Crystal record: RbNa2Ni3F9 (P63/mmc)

The starting structure is that of RbMgF3 (P63/mmc), with Mg replaced by Ni, and the Rb on one of its sites replaced by Na.

Method
VASP relaxed the atoms and the lattice in PBE+U, with PBE PAW potentials (F, Na_pv, Ni_pv, Rb_sv), a 520 eV cutoff, Gaussian smearing of 0.05 eV, U = 6.2 eV on Ni d and 5×5×2 k-points along the computed cell's own vectors. r2SCAN was run once at that geometry, with no U, from the same starting spins. The spins are collinear and spin–orbit coupling is left out, so no moment has an orbital part. An atom's moment is the part within a sphere round it, so the atoms' moments needn't add up to the cell's. In a test, such moments on V to Ni lay typically 0.2 to 0.4 μB from measured ordered moments. In a test, a search of spin orders like the one below ended with antiparallel spins for three in four known antiferromagnets, and with parallel ones for seven in eight ferromagnets.

Computing times, on virtual CPUs of a shared Intel Xeon server
Method | k-points | Work | Runs | Total CPU time
PBE+U (VASP) | 5×5×2 | 1 cell of 30 atoms, relaxed | 9 | 8.4 h
r2SCAN (VASP) | 5×5×2 | 1 cell of 30 atoms, fixed geometry | 1 | 3.7 h
A total includes any relaxation, mostly from another method's geometry, and further runs for band edges, spin states, other properties or references, whose cells and meshes can differ.

A machine-learned potential finds that the relaxed structure, once disturbed, distorts and gains about 28 meV per atom or more. The PBE+U formation energy is against the pure elements, each relaxed by the same method but with no U on Ni. It includes the fitted corrections of Wang et al. (2021) that the Materials Project uses: −0.462 eV for each F and −2.541 eV for each Ni. In a test on known compounds, such values lay typically 0.05 eV per atom from measured enthalpies, and over 0.18 in one case of ten. It doesn't show whether the crystal is stable against other compounds.

Structure
The crystal is hexagonal (P63/mmc). Its 30-atom cell in extended XYZ format, in Å:
30
Lattice="5.7481 0 0 -2.874 4.978 0 0 0 14.2309" pbc="T T T"
F -1.365 2.53 10.673
F 2.874 0.083 3.558
F 1.509 2.448 3.558
F 1.365 2.53 10.673
F 0 4.895 10.673
F 4.239 2.448 3.558
F 1.445 4.153 8.267
F 2.874 3.328 1.152
F 4.319 0.825 1.152
F -1.445 4.153 8.267
F 0 1.65 8.267
F 1.429 0.825 5.963
F 2.874 3.328 5.963
F 1.429 0.825 1.152
F 4.319 0.825 5.963
F -1.445 4.153 13.079
F 1.445 4.153 13.079
F 0 1.65 13.079
Na 2.874 1.659 8.75
Na 0 3.319 1.635
Na 0 3.319 5.48
Na 2.874 1.659 12.596
Ni 0 0 7.115
Ni 0 0 0
Ni 2.874 1.659 4.913
Ni 0 3.319 12.029
Ni 0 3.319 9.318
Ni 2.874 1.659 2.202
Rb 0 0 10.673
Rb 0 0 3.558

Spin moments in μB, in the same order of atoms:
PBE+U: 0.00 0.00 0.00 0.00 0.00 0.00 0.00 0.00 0.00 0.00 0.00 0.00 0.00 0.00 0.00 0.00 0.00 0.00 0.00 0.00 0.00 0.00 1.82 −1.82 −1.82 1.82 −1.82 1.82 0.00 0.00
r2SCAN: 0.00 0.00 0.00 0.00 0.00 0.00 −0.01 0.01 0.01 −0.01 −0.01 −0.01 −0.01 0.01 −0.01 0.01 0.01 0.01 0.00 0.00 0.00 0.00 1.72 −1.72 −1.73 1.73 −1.73 1.73 0.00 0.00

Results
Net spin moment of the 30-atom cell: PBE+U gives 0.00 μB, r2SCAN gives 0.00 μB
Formation energy: PBE+U gives −2.569 eV/atom
Volume: PBE+U gives 13.57 Å³ per atom

In PBE+U the state given has antiparallel spins that cancel, and a gap at the computed k-points. Its spins started with sizes of 3 μB on Ni. The crystal was first relaxed from a start with parallel spins, and two other patterns of signs were then tried at that geometry. The lower lay 34 meV per atom of Ni below the first state, so it was relaxed in its turn and is the one given. The first had parallel spins, with a net moment of 12.00 μB for this cell. An order that wasn't tried may lie lower. The relaxation kept the symmetry of the atoms and their starting spins. Any distortions of under 0.02 Å were then averaged out.